Relaxed structures: GaAlNAs

The amount of Mg in GaAlNAs was varied, by putting it in place of one Ga atom (3-fold site) in cells of 32 and 16 atoms. In each cell the atoms and the lattice relaxed.

GaAlNAs (P3m1), relaxed in r2SCAN (VASP):
{"group": "P3m1", "cell": {"a": 3.575, "c": 11.832}, "sites": [["Al", "1a", 0, 0, 0.4995], ["Al", "1a", 0, 0, 0.9969], ["As", "1a", 0, 0, 0.2935], ["As", "1b", "1/3", "2/3", 0.588], ["Ga", "1b", "1/3", "2/3", 0.2023], ["Ga", "1b", "1/3", "2/3", 0.7947], ["N", "1a", 0, 0, 0.8389], ["N", "1b", "1/3", "2/3", 0.0362]]}

GaAlNAs (P3m1), relaxed in r2SCAN+D3(BJ) (GPAW):
{"group": "P3m1", "cell": {"a": 3.564, "c": 11.818}, "sites": [["Al", "1a", 0, 0, 0.4998], ["Al", "1a", 0, 0, 0.9964], ["As", "1a", 0, 0, 0.2944], ["As", "1b", "1/3", "2/3", 0.5887], ["Ga", "1b", "1/3", "2/3", 0.2024], ["Ga", "1b", "1/3", "2/3", 0.7952], ["N", "1a", 0, 0, 0.8385], ["N", "1b", "1/3", "2/3", 0.0348]]}

Mg substituting for Ga (3-fold site) in GaAlNAs (P3m1), 12.5% Mg, relaxed in PBE (VASP):
{"group": "P3m1", "cell": {"a": 7.182, "c": 12.109}, "sites": [["Al", "1a", 0, 0, 0.5015], ["Al", "1a", 0, 0, 0.9941], ["Al", "3d", 0.0089, 0.5044, 0.995], ["Al", "3d", 0.5034, 0.0068, 0.4953], ["As", "1a", 0, 0, 0.2971], ["As", "1c", "2/3", "1/3", 0.5916], ["As", "3d", 0.169, 0.338, 0.5882], ["As", "3d", 0.5011, 0.0022, 0.2913], ["Ga", "1c", "2/3", "1/3", 0.1934], ["Ga", "3d", 0.1654, 0.3309, 0.2001], ["Ga", "3d", 0.1731, 0.3461, 0.7978], ["Mg", "1c", "2/3", "1/3", 0.8116], ["N", "1a", 0, 0, 0.8389], ["N", "1c", "2/3", "1/3", 0.0302], ["N", "3d", 0.0182, 0.5091, 0.8415], ["N", "3d", 0.166, 0.3319, 0.038]]}

Mg substituting for Ga (3-fold site) in GaAlNAs (P3m1), 25% Mg, relaxed in PBE (VASP):
16
Lattice="1.7872 -3.0955 0 -3.5744 0 0 0 0 -24.8081" pbc="T T T"
Al 0 -2.064 -24.659
N 0 -2.064 -22.771
Ga 0 0 -22.23
As 0 0 -19.747
Al 0 -2.064 -18.616
As 0 -2.064 -16.176
Ga 0 0 -14.943
N 0 0 -13.036
Al 0 -2.064 -12.411
N 0 -2.064 -10.604
Mg 0 0 -10.205
As 0 0 -7.206
Al 0 -2.064 -5.971
As 0 -2.064 -3.467
Ga 0 0 -2.302
N 0 0 -0.323

Mg substituting for Ga (3-fold site) in GaAlNAs (P3m1), 25% Mg, relaxed in r2SCAN+D3(BJ) (GPAW):
16
Lattice="1.7683 -3.0627 0 -3.5365 0 0 0 0 -24.3877" pbc="T T T"
Al 0 -2.042 -24.252
N 0 -2.042 -22.382
Ga 0 0 -21.859
As 0 0 -19.422
Al 0 -2.042 -18.312
As 0 -2.042 -15.907
Ga 0 0 -14.703
N 0 0 -12.787
Al 0 -2.042 -12.181
N 0 -2.042 -10.386
Mg 0 0 -9.967
As 0 0 -7.101
Al 0 -2.042 -5.893
As 0 -2.042 -3.432
Ga 0 0 -2.298
N 0 0 -0.317
